Relaxed structures: Mg4TeSe3

Biaxial strain was applied to Mg4TeSe3 in the (0001) plane. Positive strain is tensile. Indices refer to the conventional cell of the ordered crystal (R3m). The atoms and the rest of the lattice relaxed, so that the only stress is the imposed one.

Mg4TeSe3 (R3m), -1% biaxial strain in the (0001) plane, relaxed in PBE:
{"group": "R3m", "cell": {"a": 4.283, "c": 42.807}, "sites": [["Mg", "3a", 0, 0, 0.2481], ["Mg", "3a", 0, 0, 0.5012], ["Mg", "3a", 0, 0, 0.7544], ["Mg", "3a", 0, 0, 0.995], ["Se", "3a", 0, 0, 0.1875], ["Se", "3a", 0, 0, 0.4406], ["Se", "3a", 0, 0, 0.9344], ["Te", "3a", 0, 0, 0.6888]]}

Mg4TeSe3 (R3m), -2% biaxial strain in the (0001) plane, relaxed in PBE:
{"group": "R3m", "cell": {"a": 4.24, "c": 43.13}, "sites": [["Mg", "3a", 0, 0, 0.0053], ["Mg", "3a", 0, 0, 0.2459], ["Mg", "3a", 0, 0, 0.4991], ["Mg", "3a", 0, 0, 0.7521], ["Se", "3a", 0, 0, 0.0653], ["Se", "3a", 0, 0, 0.5592], ["Se", "3a", 0, 0, 0.8122], ["Te", "3a", 0, 0, 0.3109]]}

Mg4TeSe3 (R3m), -3% biaxial strain in the (0001) plane, relaxed in PBE:
{"group": "R3m", "cell": {"a": 4.197, "c": 43.456}, "sites": [["Mg", "3a", 0, 0, 0.2476], ["Mg", "3a", 0, 0, 0.5007], ["Mg", "3a", 0, 0, 0.7538], ["Mg", "3a", 0, 0, 0.9945], ["Se", "3a", 0, 0, 0.188], ["Se", "3a", 0, 0, 0.4411], ["Se", "3a", 0, 0, 0.935], ["Te", "3a", 0, 0, 0.6894]]}

Mg4TeSe3 (R3m), -3% biaxial strain in the (0001) plane, other dimensions held, relaxed in PBE:
{"group": "R3m", "cell": {"a": 4.197, "c": 42.485}, "sites": [["Mg", "3a", 0, 0, 0.2479], ["Mg", "3a", 0, 0, 0.501], ["Mg", "3a", 0, 0, 0.7542], ["Mg", "3a", 0, 0, 0.9946], ["Se", "3a", 0, 0, 0.1877], ["Se", "3a", 0, 0, 0.4408], ["Se", "3a", 0, 0, 0.9345], ["Te", "3a", 0, 0, 0.6893]]}
